Relaxed structures: Cs3KS2

In Cs3KS2, every S atom was replaced by Se or Te. Each began in the structure of Cs3KS2, and the atoms and the lattice relaxed within its symmetry.

Cs3KS2 (P-4m2), relaxed in r2SCAN-L (VASP):
{"group": "P-4m2", "cell": {"a": 5.634, "c": 7.96}, "sites": [["Cs", "1a", 0, 0, 0], ["Cs", "1b", 0.5, 0.5, 0], ["Cs", "1c", 0.5, 0.5, 0.5], ["K", "1d", 0, 0, 0.5], ["S", "2g", 0, 0.5, 0.2608]]}

Cs3KS2 (P-4m2), relaxed in vdW-DF (SIESTA):
{"group": "P-4m2", "cell": {"a": 5.674, "c": 8.021}, "sites": [["Cs", "1a", 0, 0, 0], ["Cs", "1b", 0.5, 0.5, 0], ["Cs", "1c", 0.5, 0.5, 0.5], ["K", "1d", 0, 0, 0.5], ["S", "2g", 0, 0.5, 0.2609]]}

Cs3KSe2 (P-4m2), relaxed in PBEsol (VASP):
{"group": "P-4m2", "cell": {"a": 5.773, "c": 8.155}, "sites": [["Cs", "1a", 0, 0, 0], ["Cs", "1b", 0.5, 0.5, 0], ["Cs", "1c", 0.5, 0.5, 0.5], ["K", "1d", 0, 0, 0.5], ["Se", "2g", 0, 0.5, 0.2598]]}

Cs3KSe2 (P-4m2), relaxed in r2SCAN-L (VASP):
{"group": "P-4m2", "cell": {"a": 5.838, "c": 8.244}, "sites": [["Cs", "1a", 0, 0, 0], ["Cs", "1b", 0.5, 0.5, 0], ["Cs", "1c", 0.5, 0.5, 0.5], ["K", "1d", 0, 0, 0.5], ["Se", "2g", 0, 0.5, 0.2609]]}

Cs3KSe2 (P-4m2), relaxed in vdW-DF (SIESTA):
{"group": "P-4m2", "cell": {"a": 5.874, "c": 8.306}, "sites": [["Cs", "1a", 0, 0, 0], ["Cs", "1b", 0.5, 0.5, 0], ["Cs", "1c", 0.5, 0.5, 0.5], ["K", "1d", 0, 0, 0.5], ["Se", "2g", 0, 0.5, 0.2608]]}

Cs3KTe2 (P-4m2), relaxed in PBEsol (VASP):
{"group": "P-4m2", "cell": {"a": 6.121, "c": 8.645}, "sites": [["Cs", "1a", 0, 0, 0], ["Cs", "1b", 0.5, 0.5, 0], ["Cs", "1c", 0.5, 0.5, 0.5], ["K", "1d", 0, 0, 0.5], ["Te", "2g", 0, 0.5, 0.2598]]}

Cs3KTe2 (P-4m2), relaxed in r2SCAN-L (VASP):
{"group": "P-4m2", "cell": {"a": 6.187, "c": 8.736}, "sites": [["Cs", "1a", 0, 0, 0], ["Cs", "1b", 0.5, 0.5, 0], ["Cs", "1c", 0.5, 0.5, 0.5], ["K", "1d", 0, 0, 0.5], ["Te", "2g", 0, 0.5, 0.261]]}

Cs3KTe2 (P-4m2), relaxed in vdW-DF (SIESTA):
{"group": "P-4m2", "cell": {"a": 6.217, "c": 8.792}, "sites": [["Cs", "1a", 0, 0, 0], ["Cs", "1b", 0.5, 0.5, 0], ["Cs", "1c", 0.5, 0.5, 0.5], ["K", "1d", 0, 0, 0.5], ["Te", "2g", 0, 0.5, 0.2603]]}

Cs3KSe2 (P-4m2), held on the lattice of Cs3KS2, relaxed in r2SCAN (VASP):
{"group": "P-4m2", "cell": {"a": 5.667, "c": 8.007}, "sites": [["Cs", "1a", 0, 0, 0], ["Cs", "1b", 0.5, 0.5, 0], ["Cs", "1c", 0.5, 0.5, 0.5], ["K", "1d", 0, 0, 0.5], ["Se", "2g", 0, 0.5, 0.262]]}

Cs3KSe2 (P-4m2), held on the lattice of Cs3KS2, relaxed in PBEsol (VASP):
{"group": "P-4m2", "cell": {"a": 5.575, "c": 7.878}, "sites": [["Cs", "1a", 0, 0, 0], ["Cs", "1b", 0.5, 0.5, 0], ["Cs", "1c", 0.5, 0.5, 0.5], ["K", "1d", 0, 0, 0.5], ["Se", "2g", 0, 0.5, 0.2609]]}

Cs3KSe2 (P-4m2), held on the lattice of Cs3KS2, relaxed in r2SCAN-L (VASP):
{"group": "P-4m2", "cell": {"a": 5.634, "c": 7.96}, "sites": [["Cs", "1a", 0, 0, 0], ["Cs", "1b", 0.5, 0.5, 0], ["Cs", "1c", 0.5, 0.5, 0.5], ["K", "1d", 0, 0, 0.5], ["Se", "2g", 0, 0.5, 0.2619]]}

Cs3KSe2 (P-4m2), held on the lattice of Cs3KS2, relaxed in vdW-DF (SIESTA):
{"group": "P-4m2", "cell": {"a": 5.673, "c": 8.021}, "sites": [["Cs", "1a", 0, 0, 0], ["Cs", "1b", 0.5, 0.5, 0], ["Cs", "1c", 0.5, 0.5, 0.5], ["K", "1d", 0, 0, 0.5], ["Se", "2g", 0, 0.5, 0.2615]]}
